Relaxed structures: Sc2InS

In Sc2InS, every S atom was replaced by O or Te. Each began in the structure of Sc2InS, and the atoms and the lattice relaxed within its symmetry.

Sc2InS (R-3m), relaxed in HSEsol:
{"group": "R-3m", "cell": {"a": 3.533, "c": 22.401}, "sites": [["In", "3a", 0, 0, 0], ["S", "3b", 0, 0, 0.5], ["Sc", "6c", 0, 0, 0.232]]}

Sc2InO (R-3m), relaxed in HSE06:
{"group": "R-3m", "cell": {"a": 3.272, "c": 21.625}, "sites": [["In", "3a", 0, 0, 0], ["O", "3b", 0, 0, 0.5], ["Sc", "6c", 0, 0, 0.2213]]}

Sc2InTe (R-3m), unstable to distortion according to a learned potential, relaxed in PBEsol:
{"group": "R-3m", "cell": {"a": 3.84, "c": 22.792}, "sites": [["In", "3a", 0, 0, 0], ["Sc", "6c", 0, 0, 0.247], ["Te", "3b", 0, 0, 0.5]]}

Sc2InTe (R-3m), unstable to distortion according to a learned potential, relaxed in HSE06:
{"group": "R-3m", "cell": {"a": 3.878, "c": 23.049}, "sites": [["In", "3a", 0, 0, 0], ["Sc", "6c", 0, 0, 0.2475], ["Te", "3b", 0, 0, 0.5]]}

Sc2InTe (R-3m), unstable to distortion according to a learned potential, relaxed in HSEsol:
{"group": "R-3m", "cell": {"a": 3.838, "c": 22.809}, "sites": [["In", "3a", 0, 0, 0], ["Sc", "6c", 0, 0, 0.2475], ["Te", "3b", 0, 0, 0.5]]}
